Relaxed structures: CdAs2

In CdAs2, every Cd atom was replaced by Mg or Zn. Each began in the structure of CdAs2, and the atoms and the lattice relaxed within its symmetry.

CdAs2 (I4122), relaxed in r2SCAN+rVV10:
{"group": "I4_122", "cell": {"a": 7.981, "c": 4.691}, "sites": [["As", "8f", 0.0603, 0.25, 0.625], ["Cd", "4a", 0, 0, 0]]}

MgAs2 (I4122), relaxed in r2SCAN+rVV10:
{"group": "I4_122", "cell": {"a": 7.896, "c": 4.592}, "sites": [["As", "8f", 0.0554, 0.25, 0.625], ["Mg", "4a", 0, 0, 0]]}

ZnAs2 (I4122), relaxed in r2SCAN+rVV10:
{"group": "I4_122", "cell": {"a": 7.601, "c": 4.38}, "sites": [["As", "8f", 0.0481, 0.25, 0.625], ["Zn", "4a", 0, 0, 0]]}

MgAs2 (I4122), held on the lattice of CdAs2, relaxed in r2SCAN:
{"group": "I4_122", "cell": {"a": 8.051, "c": 4.708}, "sites": [["As", "8f", 0.0598, 0.25, 0.625], ["Mg", "4a", 0, 0, 0]]}

MgAs2 (I4122), held on the lattice of CdAs2, relaxed in PBEsol:
{"group": "I4_122", "cell": {"a": 7.952, "c": 4.664}, "sites": [["As", "8f", 0.0565, 0.25, 0.625], ["Mg", "4a", 0, 0, 0]]}

MgAs2 (I4122), held on the lattice of CdAs2, relaxed in r2SCAN+rVV10:
{"group": "I4_122", "cell": {"a": 7.979, "c": 4.693}, "sites": [["As", "8f", 0.058, 0.25, 0.625], ["Mg", "4a", 0, 0, 0]]}
